Relaxed structures: Sr3Zr2RuO9

In Sr3Zr2RuO9, one Sr atom in 6 (site 1 of 2) was replaced by Ca or Y. All runs used one cell of 30 atoms, in which the atoms and the lattice relaxed.

Sr3Zr2RuO9 (P4/mmm), spin-polarized, relaxed in r2SCAN+D3(BJ)-ATM:
{"group": "P4/mmm", "cell": {"a": 4.075, "c": 12.205}, "sites": [["O", "1a", 0, 0, 0], ["O", "2e", 0, 0.5, 0.5], ["O", "2g", 0, 0, 0.3402], ["O", "4i", 0, 0.5, 0.1696], ["Ru", "1b", 0, 0, 0.5], ["Sr", "1c", 0.5, 0.5, 0], ["Sr", "2h", 0.5, 0.5, 0.3432], ["Zr", "2g", 0, 0, 0.17]]}

Sr3Zr2RuO9 (P4/mmm), spin-polarized, relaxed in HSE06:
{"group": "P4/mmm", "cell": {"a": 4.068, "c": 12.202}, "sites": [["O", "1a", 0, 0, 0], ["O", "2e", 0, 0.5, 0.5], ["O", "2g", 0, 0, 0.3405], ["O", "4i", 0, 0.5, 0.1698], ["Ru", "1b", 0, 0, 0.5], ["Sr", "1c", 0.5, 0.5, 0], ["Sr", "2h", 0.5, 0.5, 0.3432], ["Zr", "2g", 0, 0, 0.1702]]}

Sr3Zr2RuO9 (P4/mmm), spin-polarized, relaxed in HSE12s:
{"group": "P4/mmm", "cell": {"a": 4.08, "c": 12.066}, "sites": [["O", "1a", 0, 0, 0], ["O", "2e", 0, 0.5, 0.5], ["O", "2g", 0, 0, 0.3433], ["O", "4i", 0, 0.5, 0.1702], ["Ru", "1b", 0, 0, 0.5], ["Sr", "1c", 0.5, 0.5, 0], ["Sr", "2h", 0.5, 0.5, 0.3495], ["Zr", "2g", 0, 0, 0.1702]]}

Ca substituting for Sr (site 1 of 2) in Sr3Zr2RuO9 (P4/mmm), 1 in 6, spin-polarized, relaxed in r2SCAN:
{"group": "I4/mmm", "cell": {"a": 5.765, "c": 24.426}, "sites": [["Ca", "2a", 0, 0, 0], ["O", "4c", 0, 0.5, 0], ["O", "8f", 0.25, 0.25, 0.25], ["O", "8g", 0, 0.5, 0.1699], ["O", "16m", 0.2489, 0.2489, 0.084], ["Ru", "4d", 0, 0.5, 0.25], ["Sr", "2b", 0, 0, 0.5], ["Sr", "4e", 0, 0, 0.1707], ["Sr", "4e", 0, 0, 0.3279], ["Zr", "8g", 0, 0.5, 0.0845]]}

Ca substituting for Sr (site 1 of 2) in Sr3Zr2RuO9 (P4/mmm), 1 in 6, spin-polarized, relaxed in PBEsol:
{"group": "I4/mmm", "cell": {"a": 5.738, "c": 24.302}, "sites": [["Ca", "2a", 0, 0, 0], ["O", "4c", 0, 0.5, 0], ["O", "8f", 0.25, 0.25, 0.25], ["O", "8g", 0, 0.5, 0.1699], ["O", "16m", 0.2489, 0.2489, 0.0841], ["Ru", "4d", 0, 0.5, 0.25], ["Sr", "2b", 0, 0, 0.5], ["Sr", "4e", 0, 0, 0.1705], ["Sr", "4e", 0, 0, 0.3279], ["Zr", "8g", 0, 0.5, 0.0847]]}

Ca substituting for Sr (site 1 of 2) in Sr3Zr2RuO9 (P4/mmm), 1 in 6, spin-polarized, relaxed in r2SCAN+D3(BJ)-ATM:
{"group": "I4/mmm", "cell": {"a": 5.754, "c": 24.375}, "sites": [["Ca", "2a", 0, 0, 0], ["O", "4c", 0, 0.5, 0], ["O", "8f", 0.25, 0.25, 0.25], ["O", "8g", 0, 0.5, 0.1699], ["O", "16m", 0.2489, 0.2489, 0.084], ["Ru", "4d", 0, 0.5, 0.25], ["Sr", "2b", 0, 0, 0.5], ["Sr", "4e", 0, 0, 0.1707], ["Sr", "4e", 0, 0, 0.328], ["Zr", "8g", 0, 0.5, 0.0845]]}

Ca substituting for Sr (site 1 of 2) in Sr3Zr2RuO9 (P4/mmm), 1 in 6, spin-polarized, relaxed in HSE06:
{"group": "I4/mmm", "cell": {"a": 5.743, "c": 24.372}, "sites": [["Ca", "2a", 0, 0, 0], ["O", "4c", 0, 0.5, 0], ["O", "8f", 0.25, 0.25, 0.25], ["O", "8g", 0, 0.5, 0.17], ["O", "16m", 0.2489, 0.2489, 0.0841], ["Ru", "4d", 0, 0.5, 0.25], ["Sr", "2b", 0, 0, 0.5], ["Sr", "4e", 0, 0, 0.1706], ["Sr", "4e", 0, 0, 0.328], ["Zr", "8g", 0, 0.5, 0.0846]]}

Ca substituting for Sr (site 1 of 2) in Sr3Zr2RuO9 (P4/mmm), 1 in 6, spin-polarized, relaxed in HSE12s:
{"group": "I4/mmm", "cell": {"a": 5.761, "c": 24.095}, "sites": [["Ca", "2a", 0, 0, 0], ["O", "4c", 0, 0.5, 0], ["O", "8f", 0.25, 0.25, 0.25], ["O", "8g", 0, 0.5, 0.1715], ["O", "16m", 0.2489, 0.2489, 0.0843], ["Ru", "4d", 0, 0.5, 0.25], ["Sr", "2b", 0, 0, 0.5], ["Sr", "4e", 0, 0, 0.1739], ["Sr", "4e", 0, 0, 0.3247], ["Zr", "8g", 0, 0.5, 0.0847]]}

Y substituting for Sr (site 1 of 2) in Sr3Zr2RuO9 (P4/mmm), 1 in 6, spin-polarized, relaxed in r2SCAN:
{"group": "I4/mmm", "cell": {"a": 5.745, "c": 24.551}, "sites": [["O", "4c", 0, 0.5, 0], ["O", "8f", 0.25, 0.25, 0.25], ["O", "8g", 0, 0.5, 0.1678], ["O", "16m", 0.241, 0.241, 0.0763], ["Ru", "4d", 0, 0.5, 0.25], ["Sr", "2b", 0, 0, 0.5], ["Sr", "4e", 0, 0, 0.1727], ["Sr", "4e", 0, 0, 0.3208], ["Y", "2a", 0, 0, 0], ["Zr", "8g", 0, 0.5, 0.084]]}

Y substituting for Sr (site 1 of 2) in Sr3Zr2RuO9 (P4/mmm), 1 in 6, spin-polarized, relaxed in PBEsol:
{"group": "I4/mmm", "cell": {"a": 5.715, "c": 24.423}, "sites": [["O", "4c", 0, 0.5, 0], ["O", "8f", 0.25, 0.25, 0.25], ["O", "8g", 0, 0.5, 0.168], ["O", "16m", 0.2406, 0.2406, 0.0759], ["Ru", "4d", 0, 0.5, 0.25], ["Sr", "2b", 0, 0, 0.5], ["Sr", "4e", 0, 0, 0.1723], ["Sr", "4e", 0, 0, 0.3202], ["Y", "2a", 0, 0, 0], ["Zr", "8g", 0, 0.5, 0.0841]]}

Y substituting for Sr (site 1 of 2) in Sr3Zr2RuO9 (P4/mmm), 1 in 6, spin-polarized, relaxed in r2SCAN+D3(BJ)-ATM:
{"group": "I4/mmm", "cell": {"a": 5.733, "c": 24.502}, "sites": [["O", "4c", 0, 0.5, 0], ["O", "8f", 0.25, 0.25, 0.25], ["O", "8g", 0, 0.5, 0.1678], ["O", "16m", 0.241, 0.241, 0.0763], ["Ru", "4d", 0, 0.5, 0.25], ["Sr", "2b", 0, 0, 0.5], ["Sr", "4e", 0, 0, 0.1727], ["Sr", "4e", 0, 0, 0.321], ["Y", "2a", 0, 0, 0], ["Zr", "8g", 0, 0.5, 0.0841]]}

Y substituting for Sr (site 1 of 2) in Sr3Zr2RuO9 (P4/mmm), 1 in 6, spin-polarized, relaxed in HSE06:
{"group": "I4/mmm", "cell": {"a": 5.722, "c": 24.5}, "sites": [["O", "4c", 0, 0.5, 0], ["O", "8f", 0.25, 0.25, 0.25], ["O", "8g", 0, 0.5, 0.1678], ["O", "16m", 0.2409, 0.2409, 0.0764], ["Ru", "4d", 0, 0.5, 0.25], ["Sr", "2b", 0, 0, 0.5], ["Sr", "4e", 0, 0, 0.1725], ["Sr", "4e", 0, 0, 0.3206], ["Y", "2a", 0, 0, 0], ["Zr", "8g", 0, 0.5, 0.084]]}

Y substituting for Sr (site 1 of 2) in Sr3Zr2RuO9 (P4/mmm), 1 in 6, spin-polarized, relaxed in HSE12s:
{"group": "I4/mmm", "cell": {"a": 5.697, "c": 24.471}, "sites": [["O", "4c", 0, 0.5, 0], ["O", "8f", 0.25, 0.25, 0.25], ["O", "8g", 0, 0.5, 0.1675], ["O", "16m", 0.2408, 0.2408, 0.0762], ["Ru", "4d", 0, 0.5, 0.25], ["Sr", "2b", 0, 0, 0.5], ["Sr", "4e", 0, 0, 0.1717], ["Sr", "4e", 0, 0, 0.3215], ["Y", "2a", 0, 0, 0], ["Zr", "8g", 0, 0.5, 0.084]]}
